Crystal record: Mg2CdZnS4 (Pm)

Mg2CdZnS4 was built from Mg2CdZnTe4 (Pm; itself made from CdTe by substitution) by replacing Te by S.

PBEsol: plane-wave DFT (VASP), gave the structure
HSE06@PBE: hybrid DFT (GPAW), at the PBEsol geometry
PET-OMat-S: machine-learned potential, relaxed for itself
SCAN: meta-GGA DFT (GPAW), at the PBEsol geometry

Computing times, on virtual CPUs of a shared server
Method | k-points | One run
PBEsol (VASP) | 4×6×4 | not given
SCAN (GPAW) | 4×6×4 | 7.2 min on 6 CPUs
HSE06@PBE (GPAW) | 2×4×2 | 1.8 min on 2 CPUs
PET-OMat-S | n/a | under 1 s on 1 CPU
One run is the wall time to compute the 8-atom cell from scratch, at fixed geometry with those k-points, plus any analysis of its bands, orbitals and charges, which differs between methods.

The formation energy's elemental references include the S8 molecule.

The crystal is monoclinic (Pm). Its primitive cell in extended XYZ format, in Å:
8
Lattice="2.3091 0 -6.5165 0 -3.9691 0 -6.8732 0 0.0191" pbc="T T T"
Mg 2.299 0 -6.513
Mg 1.142 -1.985 -3.271
Zn -1.117 -1.985 -6.501
Cd -2.281 0 -3.267
S -3.487 -1.985 -2.318
S -2.206 0 -5.79
S 0.067 0 -2.416
S 1.1 -1.985 -5.717

Mg has 4 S at 2.41 to 2.47 Å; Zn has 4 S at 2.33 to 2.37 Å; Cd has 4 S at 2.50 to 2.52 Å.

Band gap (eV): PBEsol gives 2.00, HSE06@PBE gives 3.14, SCAN gives 2.59
Formation energy (eV/atom): PBEsol gives −1.051, PET-OMat-S gives −1.064
Volume per atom (Å³): PBEsol gives 22.20, PET-OMat-S gives 23.09
Bulk modulus (GPa): PBEsol gives 63, PET-OMat-S gives 57
Harmonic-mean electron mass (m_e): PBEsol gives 0.189
Harmonic-mean hole mass (m_e): PBEsol gives 0.45
Shear modulus (GPa): PBEsol gives 21, PET-OMat-S gives 21
Highest TO phonon at Γ (cm⁻¹): PBEsol gives 360, PET-OMat-S gives 343

In PBEsol the gap is direct; the valence edge is mainly S p; the conduction edge is mainly S s and Zn s.

At 0 K, PBEsol finds no imaginary vibration at the zone centre.